Relaxed structures: MoAlSb

In MoAlSb, every Al atom was replaced by Si, Zn or Ga. Each began in the structure of MoAlSb, and the atoms and the lattice relaxed within its symmetry.

MoAlSb (I4mm), relaxed in LDA (Quantum ESPRESSO):
{"group": "I4mm", "cell": {"a": 3.413, "c": 8.513}, "sites": [["Al", "2a", 0, 0, 0.6575], ["Mo", "2a", 0, 0, 0.9999], ["Sb", "2a", 0, 0, 0.336]]}

MoAlSb (I4mm), relaxed in TM (VASP):
{"group": "I4mm", "cell": {"a": 3.428, "c": 8.56}, "sites": [["Al", "2a", 0, 0, 0.6582], ["Mo", "2a", 0, 0, 0.9997], ["Sb", "2a", 0, 0, 0.3355]]}

MoAlSb (I4mm), relaxed in r2SCAN+D3(BJ)+SOC (our DFT code):
{"group": "I4mm", "cell": {"a": 3.433, "c": 8.533}, "sites": [["Al", "2a", 0, 0, 0.6578], ["Mo", "2a", 0, 0, 0.9998], ["Sb", "2a", 0, 0, 0.3358]]}

MoAlSb (I4mm), relaxed in AM05 (SIESTA):
{"group": "I4mm", "cell": {"a": 3.441, "c": 8.599}, "sites": [["Al", "2a", 0, 0, 0.6578], ["Mo", "2a", 0, 0, 0.0001], ["Sb", "2a", 0, 0, 0.3355]]}

MoSiSb (I4mm), relaxed in PBEsol (our DFT code):
{"group": "I4mm", "cell": {"a": 3.343, "c": 8.991}, "sites": [["Mo", "2a", 0, 0, 0.0196], ["Sb", "2a", 0, 0, 0.3325], ["Si", "2a", 0, 0, 0.6412]]}

MoSiSb (I4mm), relaxed in LDA (Quantum ESPRESSO):
{"group": "I4mm", "cell": {"a": 3.324, "c": 8.953}, "sites": [["Mo", "2a", 0, 0, 0.02], ["Sb", "2a", 0, 0, 0.3327], ["Si", "2a", 0, 0, 0.6407]]}

MoSiSb (I4mm), relaxed in TM (VASP):
{"group": "I4mm", "cell": {"a": 3.345, "c": 8.884}, "sites": [["Mo", "2a", 0, 0, 0.0169], ["Sb", "2a", 0, 0, 0.3315], ["Si", "2a", 0, 0, 0.645]]}

MoSiSb (I4mm), relaxed in r2SCAN+D3(BJ)+SOC (our DFT code):
{"group": "I4mm", "cell": {"a": 3.348, "c": 8.944}, "sites": [["Mo", "2a", 0, 0, 0.0195], ["Sb", "2a", 0, 0, 0.3322], ["Si", "2a", 0, 0, 0.6417]]}

MoZnSb (I4mm), relaxed in PBEsol (our DFT code):
{"group": "I4mm", "cell": {"a": 3.39, "c": 8.742}, "sites": [["Mo", "2a", 0, 0, 0.9995], ["Sb", "2a", 0, 0, 0.3351], ["Zn", "2a", 0, 0, 0.6588]]}

MoZnSb (I4mm), relaxed in LDA (Quantum ESPRESSO):
{"group": "I4mm", "cell": {"a": 3.366, "c": 8.665}, "sites": [["Mo", "2a", 0, 0, 0.0001], ["Sb", "2a", 0, 0, 0.3348], ["Zn", "2a", 0, 0, 0.6584]]}

MoZnSb (I4mm), relaxed in TM (VASP):
{"group": "I4mm", "cell": {"a": 3.383, "c": 8.752}, "sites": [["Mo", "2a", 0, 0, 0.0005], ["Sb", "2a", 0, 0, 0.3349], ["Zn", "2a", 0, 0, 0.6581]]}

MoZnSb (I4mm), relaxed in r2SCAN+D3(BJ)+SOC (our DFT code):
{"group": "I4mm", "cell": {"a": 3.394, "c": 8.723}, "sites": [["Mo", "2a", 0, 0, 0.9992], ["Sb", "2a", 0, 0, 0.335], ["Zn", "2a", 0, 0, 0.6592]]}

MoGaSb (I4mm), relaxed in PBEsol (our DFT code):
{"group": "I4mm", "cell": {"a": 3.435, "c": 8.608}, "sites": [["Ga", "2a", 0, 0, 0.6563], ["Mo", "2a", 0, 0, 0.0009], ["Sb", "2a", 0, 0, 0.3362]]}

MoGaSb (I4mm), relaxed in LDA (Quantum ESPRESSO):
{"group": "I4mm", "cell": {"a": 3.411, "c": 8.552}, "sites": [["Ga", "2a", 0, 0, 0.6559], ["Mo", "2a", 0, 0, 0.0015], ["Sb", "2a", 0, 0, 0.336]]}

MoGaSb (I4mm), relaxed in TM (VASP):
{"group": "I4mm", "cell": {"a": 3.434, "c": 8.584}, "sites": [["Ga", "2a", 0, 0, 0.6575], ["Mo", "2a", 0, 0, 0.0003], ["Sb", "2a", 0, 0, 0.3356]]}

MoGaSb (I4mm), relaxed in r2SCAN+D3(BJ)+SOC (our DFT code):
{"group": "I4mm", "cell": {"a": 3.441, "c": 8.57}, "sites": [["Ga", "2a", 0, 0, 0.6567], ["Mo", "2a", 0, 0, 0.0004], ["Sb", "2a", 0, 0, 0.3362]]}

MoGaSb (I4mm), relaxed in AM05 (SIESTA):
{"group": "I4mm", "cell": {"a": 3.442, "c": 8.649}, "sites": [["Ga", "2a", 0, 0, 0.6562], ["Mo", "2a", 0, 0, 0.0015], ["Sb", "2a", 0, 0, 0.3357]]}

MoGaSb (I4mm), held on the lattice of MoAlSb, relaxed in r2SCAN (our DFT code):
{"group": "I4mm", "cell": {"a": 3.453, "c": 8.578}, "sites": [["Ga", "2a", 0, 0, 0.6568], ["Mo", "2a", 0, 0, 0.0003], ["Sb", "2a", 0, 0, 0.3363]]}

MoGaSb (I4mm), held on the lattice of MoAlSb, relaxed in PBEsol (our DFT code):
{"group": "I4mm", "cell": {"a": 3.433, "c": 8.569}, "sites": [["Ga", "2a", 0, 0, 0.6566], ["Mo", "2a", 0, 0, 0.0008], ["Sb", "2a", 0, 0, 0.336]]}

MoGaSb (I4mm), held on the lattice of MoAlSb, relaxed in LDA (Quantum ESPRESSO):
{"group": "I4mm", "cell": {"a": 3.413, "c": 8.512}, "sites": [["Ga", "2a", 0, 0, 0.6563], ["Mo", "2a", 0, 0, 0.0013], ["Sb", "2a", 0, 0, 0.3358]]}

MoGaSb (I4mm), held on the lattice of MoAlSb, relaxed in TM (VASP):
{"group": "I4mm", "cell": {"a": 3.428, "c": 8.56}, "sites": [["Ga", "2a", 0, 0, 0.6572], ["Mo", "2a", 0, 0, 0.0007], ["Sb", "2a", 0, 0, 0.3355]]}

MoGaSb (I4mm), held on the lattice of MoAlSb, relaxed in r2SCAN+D3(BJ)+SOC (our DFT code):
{"group": "I4mm", "cell": {"a": 3.433, "c": 8.533}, "sites": [["Ga", "2a", 0, 0, 0.657], ["Mo", "2a", 0, 0, 0.0004], ["Sb", "2a", 0, 0, 0.336]]}
